Relaxed structures: Ir

Films of Ir with (001) faces were cut to different thicknesses. Each has the bulk's composition, and bare surfaces. The in-plane lattice was held at the bulk's, and all atoms relaxed.

The (001) surface of Ir (Fm-3m), 3.8 Å film, relaxed in PBEsol (GPAW):
2
Lattice="2.7078 0 0 0 2.7078 0 0 0 14.9156" pbc="T T F"
Ir 1.354 1.354 6.595
Ir 0 0 8.32

The (001) surface of Ir (Fm-3m), 9.6 Å film, relaxed in PBEsol (GPAW):
5
Lattice="2.7078 0 0 0 2.7078 0 0 0 20.6624" pbc="T T F"
Ir 1.354 1.354 6.586
Ir 0 0 8.392
Ir 1.354 1.354 10.331
Ir 0 0 12.27
Ir 1.354 1.354 14.076

The (001) surface of Ir (Fm-3m), 15.3 Å film, relaxed in PBEsol (GPAW):
8
Lattice="2.7078 0 0 0 2.7078 0 0 0 26.4093" pbc="T T F"
Ir 1.354 1.354 6.583
Ir 0 0 8.395
Ir 1.354 1.354 10.33
Ir 0 0 12.25
Ir 1.354 1.354 14.159
Ir 0 0 16.079
Ir 1.354 1.354 18.014
Ir 0 0 19.826

The (001) surface of Ir (Fm-3m), 21.1 Å film, relaxed in PBEsol (GPAW):
11
Lattice="2.7078 0 0 0 2.7078 0 0 0 32.1561" pbc="T T F"
Ir 1.354 1.354 6.583
Ir 0 0 8.397
Ir 1.354 1.354 10.329
Ir 0 0 12.25
Ir 1.354 1.354 14.162
Ir 0 0 16.078
Ir 1.354 1.354 17.994
Ir 0 0 19.906
Ir 1.354 1.354 21.827
Ir 0 0 23.759
Ir 1.354 1.354 25.574
